Crystal record: HfTiMoZn (P4mm)

HfTiMoZn was built from HfTiMoPd (P4mm) by replacing Pd by Zn.

Method
The DFT code relaxed the cell in r2SCAN, with the DFT code's soft PAW datasets, plane waves to 500 eV, Gaussian smearing of 0.1 eV. A copy was also relaxed with the hybrid HSE06.

Computing times, on virtual CPUs of a shared AMD EPYC server
Method | k-points | One run
r2SCAN | 11×11×6 | 47 s on 1 CPU
r2SCAN+SOC | 11×11×6 | 79 s on 1 CPU
HSE06 | 9×9×5 | 72 s on 2 CPUs
One run is the wall time to compute the 4-atom cell from scratch, at fixed geometry with those k-points, plus any analysis of its bands, orbitals and charges, which differs between methods.

The plasma energy is the unscreened one, from the bands' slopes on the Fermi surface, which was sampled on a fine grid of its own, and not on the k-mesh. It is not the plasmon's energy, which is shifted by transitions between bands. Among metals that have been measured, Drude fits to optical data mostly come within 10% of such values for simple and noble metals. They are up to about 40% lower for transition metals and their compounds, and lower still for strongly correlated ones. The mean over directions is a root mean square. Spin-orbit coupling can matter with Hf: in tests on metals with 5d elements, it lowered the plasma energy by 5% typically and 17% at most. The resistivity is only the part that phonons cause in a perfect, ordered crystal, by the Boltzmann equation with harmonic phonons and no thermal expansion. In tests, half of 74 compounds measured 1.1 to 2 times r2SCAN's value, or 1.2 to 2.1 times PBEsol's, in part from their defects. A quarter measured more, carbides often several times as much, and a few about a third less than was computed. Spin-orbit coupling is left out, and can matter with Hf: in tests with Ta, W, Re, Ir and Pt, leaving it out put the resistivity 4 to 36% low. The mean over directions is the inverse of the mean conductivity, and is near a polycrystal's value. HSE06 tends to make a metal's bands too wide and its moments too large, so a GGA is often nearer to measurement.

Structure
The crystal is tetragonal (P4mm). Its primitive cell in JSON:
{"lattice_angstrom": [[3.2956, 0.0, 0.0], [0.0, 3.2956, 0.0], [0.0, 0.0, 6.2489]], "species": ["Ti", "Mo", "Zn", "Hf"], "fractional": [[0.0, 0.0, 0.4811], [0.5, 0.5, 0.2581], [0.5, 0.5, 0.7257], [0.0, 0.0, 0.0036]]}

Properties
Formation energy (eV/atom): r2SCAN gives −0.195, HSE06 gives −0.162
Volume per atom (Å³): r2SCAN gives 16.97, HSE06 gives 17.21
Resistivity from phonons at 300 K (mean over directions), in μΩ cm: r2SCAN gives 33.4
Drude plasma energy (mean over directions), in eV: r2SCAN gives 4.52

It has no band gap in r2SCAN. It has none in HSE06 either.

Stability
At 0 K, r2SCAN finds no imaginary vibration in a supercell of 128 atoms.